Relaxed structures: In2Ga5P7

A uniaxial stress strained In2Ga5P7 along [0001]. Positive strain is tensile. Indices refer to the conventional cell of the ordered crystal (R3m). On the cubic axes of the simpler crystal in which Ga and In aren't told apart, [0001] is of the type <111>. The atoms and the rest of the lattice relaxed, so that the only stress is the imposed one.

In2Ga5P7 (R3m), +1.5% uniaxial strain along [0001], relaxed in r2SCAN (VASP):
{"group": "R3m", "cell": {"a": 3.93, "c": 68.932}, "sites": [["Ga", "3a", 0, 0, 0.2856], ["Ga", "3a", 0, 0, 0.573], ["Ga", "3a", 0, 0, 0.7107], ["Ga", "3a", 0, 0, 0.8605], ["Ga", "3a", 0, 0, 0.9981], ["In", "3a", 0, 0, 0.1447], ["In", "3a", 0, 0, 0.4261], ["P", "3a", 0, 0, 0.1076], ["P", "3a", 0, 0, 0.251], ["P", "3a", 0, 0, 0.3887], ["P", "3a", 0, 0, 0.5384], ["P", "3a", 0, 0, 0.6761], ["P", "3a", 0, 0, 0.8261], ["P", "3a", 0, 0, 0.9635]]}

In2Ga5P7 (R3m), +1.5% uniaxial strain along [0001], relaxed in PBEsol (VASP):
{"group": "R3m", "cell": {"a": 3.918, "c": 68.718}, "sites": [["Ga", "3a", 0, 0, 0.2856], ["Ga", "3a", 0, 0, 0.573], ["Ga", "3a", 0, 0, 0.7107], ["Ga", "3a", 0, 0, 0.8605], ["Ga", "3a", 0, 0, 0.9981], ["In", "3a", 0, 0, 0.1446], ["In", "3a", 0, 0, 0.426], ["P", "3a", 0, 0, 0.1076], ["P", "3a", 0, 0, 0.251], ["P", "3a", 0, 0, 0.3888], ["P", "3a", 0, 0, 0.5384], ["P", "3a", 0, 0, 0.6761], ["P", "3a", 0, 0, 0.8261], ["P", "3a", 0, 0, 0.9636]]}

In2Ga5P7 (R3m), +3% uniaxial strain along [0001], relaxed in r2SCAN (VASP):
{"group": "R3m", "cell": {"a": 3.92, "c": 69.95}, "sites": [["Ga", "3a", 0, 0, 0.002], ["Ga", "3a", 0, 0, 0.1396], ["Ga", "3a", 0, 0, 0.2894], ["Ga", "3a", 0, 0, 0.4271], ["Ga", "3a", 0, 0, 0.7145], ["In", "3a", 0, 0, 0.574], ["In", "3a", 0, 0, 0.8554], ["P", "3a", 0, 0, 0.0363], ["P", "3a", 0, 0, 0.1738], ["P", "3a", 0, 0, 0.3238], ["P", "3a", 0, 0, 0.4615], ["P", "3a", 0, 0, 0.6112], ["P", "3a", 0, 0, 0.7489], ["P", "3a", 0, 0, 0.8923]]}

In2Ga5P7 (R3m), +3% uniaxial strain along [0001], relaxed in PBEsol (VASP):
{"group": "R3m", "cell": {"a": 3.906, "c": 69.734}, "sites": [["Ga", "3a", 0, 0, 0.002], ["Ga", "3a", 0, 0, 0.1397], ["Ga", "3a", 0, 0, 0.2894], ["Ga", "3a", 0, 0, 0.4271], ["Ga", "3a", 0, 0, 0.7145], ["In", "3a", 0, 0, 0.5741], ["In", "3a", 0, 0, 0.8555], ["P", "3a", 0, 0, 0.0363], ["P", "3a", 0, 0, 0.1738], ["P", "3a", 0, 0, 0.3238], ["P", "3a", 0, 0, 0.4615], ["P", "3a", 0, 0, 0.6112], ["P", "3a", 0, 0, 0.7489], ["P", "3a", 0, 0, 0.8923]]}

In2Ga5P7 (R3m), +4.5% uniaxial strain along [0001], relaxed in r2SCAN (VASP):
{"group": "R3m", "cell": {"a": 3.911, "c": 70.969}, "sites": [["Ga", "3a", 0, 0, 0.002], ["Ga", "3a", 0, 0, 0.1397], ["Ga", "3a", 0, 0, 0.2895], ["Ga", "3a", 0, 0, 0.4272], ["Ga", "3a", 0, 0, 0.7146], ["In", "3a", 0, 0, 0.5741], ["In", "3a", 0, 0, 0.8555], ["P", "3a", 0, 0, 0.0363], ["P", "3a", 0, 0, 0.1737], ["P", "3a", 0, 0, 0.3237], ["P", "3a", 0, 0, 0.4614], ["P", "3a", 0, 0, 0.6111], ["P", "3a", 0, 0, 0.7489], ["P", "3a", 0, 0, 0.8922]]}

In2Ga5P7 (R3m), +4.5% uniaxial strain along [0001], relaxed in PBEsol (VASP):
{"group": "R3m", "cell": {"a": 3.897, "c": 70.749}, "sites": [["Ga", "3a", 0, 0, 0.2854], ["Ga", "3a", 0, 0, 0.5728], ["Ga", "3a", 0, 0, 0.7105], ["Ga", "3a", 0, 0, 0.8603], ["Ga", "3a", 0, 0, 0.9979], ["In", "3a", 0, 0, 0.1444], ["In", "3a", 0, 0, 0.4258], ["P", "3a", 0, 0, 0.1078], ["P", "3a", 0, 0, 0.2512], ["P", "3a", 0, 0, 0.3889], ["P", "3a", 0, 0, 0.5386], ["P", "3a", 0, 0, 0.6763], ["P", "3a", 0, 0, 0.8263], ["P", "3a", 0, 0, 0.9637]]}

In2Ga5P7 (R3m), +4.5% uniaxial strain along [0001], other dimensions held, relaxed in r2SCAN (VASP):
{"group": "R3m", "cell": {"a": 3.942, "c": 70.969}, "sites": [["Ga", "3a", 0, 0, 0.002], ["Ga", "3a", 0, 0, 0.1398], ["Ga", "3a", 0, 0, 0.2894], ["Ga", "3a", 0, 0, 0.4272], ["Ga", "3a", 0, 0, 0.7146], ["In", "3a", 0, 0, 0.574], ["In", "3a", 0, 0, 0.8554], ["P", "3a", 0, 0, 0.0363], ["P", "3a", 0, 0, 0.1739], ["P", "3a", 0, 0, 0.3237], ["P", "3a", 0, 0, 0.4615], ["P", "3a", 0, 0, 0.6111], ["P", "3a", 0, 0, 0.7489], ["P", "3a", 0, 0, 0.8923]]}

In2Ga5P7 (R3m), +4.5% uniaxial strain along [0001], other dimensions held, relaxed in PBEsol (VASP):
{"group": "R3m", "cell": {"a": 3.929, "c": 70.749}, "sites": [["Ga", "3a", 0, 0, 0.002], ["Ga", "3a", 0, 0, 0.1397], ["Ga", "3a", 0, 0, 0.2894], ["Ga", "3a", 0, 0, 0.4272], ["Ga", "3a", 0, 0, 0.7146], ["In", "3a", 0, 0, 0.574], ["In", "3a", 0, 0, 0.8555], ["P", "3a", 0, 0, 0.0363], ["P", "3a", 0, 0, 0.1738], ["P", "3a", 0, 0, 0.3237], ["P", "3a", 0, 0, 0.4615], ["P", "3a", 0, 0, 0.6111], ["P", "3a", 0, 0, 0.7489], ["P", "3a", 0, 0, 0.8923]]}
